Crystal record: PtPdSTe (R3m)

PtPdSTe was modelled from PtNiSTe (R3m; itself made from NiTe by substitution) by replacing Ni by Pd.

We optimised the atoms and lattice with plane-wave rev-vdW-DF2 in VASP, keeping the symmetry.

Computing times, on virtual CPUs of a shared server
Method | k-points | One run
rev-vdW-DF2 (VASP) | 12×12×12 | 2.5 min on 1 CPU
r2SCAN+rVV10 (VASP) | 12×12×12 | 9.9 min on 2 CPUs
One run is the wall time to compute the 4-atom cell from scratch, at fixed geometry with those k-points, plus any analysis of its bands, orbitals and charges, which differs between methods.

A machine-learned potential finds that this structure, once disturbed, distorts and gains at least 47 meV per atom. The density of states is a broadened average over interpolated bands, and can be 20% or more from the value at the Fermi level itself. The formation energy's elemental references include the S8 molecule. The Fermi velocity is from interpolated bands, which at times puts it 10 to 20% too low.

The crystal is trigonal (R3m). Its primitive cell in fractional coordinates:
a, b, c = 3.721, 3.721, 7.152 Å; α, β, γ = 90°, 105.08°, 120°
S 0.4737 0.7369 0.2106
Pd 0.7412 0.8706 0.6118
Te 0.5515 0.2757 0.8272
Pt 0.2336 0.1168 0.3504

Method | Formation energy (eV/atom) | Volume per atom (Å³) | Density of states at E_F (states/eV per atom) | Mean Fermi velocity (10⁵ m/s)
rev-vdW-DF2 | −0.143 | 20.45 | 0.56 | 5.5

It has no band gap in rev-vdW-DF2.